Relaxed structures: Cu2ZnSnS4

One point defect at a time was put into Cu2ZnSnS4: Sn-on-S antisite; H interstitial. The perfect cell has 32 atoms. Its lattice was held, and the atoms relaxed.

A neutral Sn-on-S antisite in Cu2ZnSnS4 (I-4), 32-atom cell, relaxed in PBE:
32
Lattice="5.4677 -5.4677 0 -5.4677 -5.4677 0 0 5.4677 -10.9355" pbc="T T T"
Sn -2.725 -2.741 -10.908
S -1.246 -1.257 -9.566
S 4.095 -1.28 -9.557
S 1.317 1.291 -9.506
Sn 1.15 -4.617 -9.363
Zn -0.06 2.734 -8.262
Cu 2.737 0.025 -8.193
Zn -0.073 -2.697 -8.092
Cu -2.504 -0.338 -7.955
S 1.435 -1.379 -6.893
S -1.495 1.416 -6.916
S -1.568 -4.024 -6.792
S -4.083 -1.505 -6.813
Sn -0.015 -5.409 -5.452
Cu 2.749 -2.673 -5.513
Cu -2.761 -2.692 -5.353
Sn 0.058 0.085 -5.447
S -1.413 -6.899 -4.07
S 1.461 -3.961 -4.104
S -1.381 -1.384 -4.064
S -4.056 -3.955 -3.939
Zn 2.761 -5.407 -2.767
Cu 0.046 -2.675 -2.816
Cu 0.023 -8.082 -2.708
Zn -2.627 -5.385 -2.734
S -1.201 -4.05 -1.472
S 1.383 -1.348 -1.513
S 1.328 -6.673 -1.447
S 4.243 -4.088 -1.424
Cu -0.213 -0.319 -0.316
Sn 2.621 -8.276 -0.031
Cu 0.016 -5.389 -0.047
